Relaxed structures: CdZn5S6

Biaxial strain was applied to CdZn5S6 in the (0001) plane. Positive strain is tensile. Indices refer to the conventional cell of the ordered crystal (P3m1). The atoms and the rest of the lattice relaxed, so that the only stress is the imposed one.

CdZn5S6 (P3m1), -1.5% biaxial strain in the (0001) plane, relaxed in PBEsol (GPAW):
{"group": "P3m1", "cell": {"a": 3.77, "c": 19.167}, "sites": [["Cd", "1a", 0, 0, 0.8379], ["S", "1a", 0, 0, 0.2926], ["S", "1a", 0, 0, 0.6173], ["S", "1a", 0, 0, 0.9678], ["S", "1c", "2/3", "1/3", 0.1303], ["S", "1c", "2/3", "1/3", 0.455], ["S", "1c", "2/3", "1/3", 0.7787], ["Zn", "1a", 0, 0, 0.1718], ["Zn", "1a", 0, 0, 0.4965], ["Zn", "1c", "2/3", "1/3", 0.0094], ["Zn", "1c", "2/3", "1/3", 0.3342], ["Zn", "1c", "2/3", "1/3", 0.6585]]}

CdZn5S6 (P3m1), +1.5% biaxial strain in the (0001) plane, relaxed in PBEsol (GPAW):
{"group": "P3m1", "cell": {"a": 3.885, "c": 18.797}, "sites": [["Cd", "1a", 0, 0, 0.8355], ["S", "1a", 0, 0, 0.2941], ["S", "1a", 0, 0, 0.6192], ["S", "1a", 0, 0, 0.9689], ["S", "1c", "2/3", "1/3", 0.1316], ["S", "1c", "2/3", "1/3", 0.4566], ["S", "1c", "2/3", "1/3", 0.7807], ["Zn", "1a", 0, 0, 0.1702], ["Zn", "1a", 0, 0, 0.4953], ["Zn", "1c", "2/3", "1/3", 0.0077], ["Zn", "1c", "2/3", "1/3", 0.3327], ["Zn", "1c", "2/3", "1/3", 0.6574]]}

CdZn5S6 (P3m1), +3% biaxial strain in the (0001) plane, relaxed in PBEsol (GPAW):
{"group": "P3m1", "cell": {"a": 3.942, "c": 18.619}, "sites": [["Cd", "1a", 0, 0, 0.8343], ["S", "1a", 0, 0, 0.2947], ["S", "1a", 0, 0, 0.6201], ["S", "1a", 0, 0, 0.9694], ["S", "1c", "2/3", "1/3", 0.1321], ["S", "1c", "2/3", "1/3", 0.4574], ["S", "1c", "2/3", "1/3", 0.7818], ["Zn", "1a", 0, 0, 0.1694], ["Zn", "1a", 0, 0, 0.4948], ["Zn", "1c", "2/3", "1/3", 0.0068], ["Zn", "1c", "2/3", "1/3", 0.3321], ["Zn", "1c", "2/3", "1/3", 0.657]]}

CdZn5S6 (P3m1), +3% biaxial strain in the (0001) plane, other dimensions held, relaxed in PBEsol (GPAW):
{"group": "P3m1", "cell": {"a": 3.942, "c": 18.98}, "sites": [["Cd", "1a", 0, 0, 0.8348], ["S", "1a", 0, 0, 0.2941], ["S", "1a", 0, 0, 0.6194], ["S", "1a", 0, 0, 0.9687], ["S", "1c", "2/3", "1/3", 0.1315], ["S", "1c", "2/3", "1/3", 0.4568], ["S", "1c", "2/3", "1/3", 0.7812], ["Zn", "1a", 0, 0, 0.1701], ["Zn", "1a", 0, 0, 0.4954], ["Zn", "1c", "2/3", "1/3", 0.0075], ["Zn", "1c", "2/3", "1/3", 0.3328], ["Zn", "1c", "2/3", "1/3", 0.6577]]}
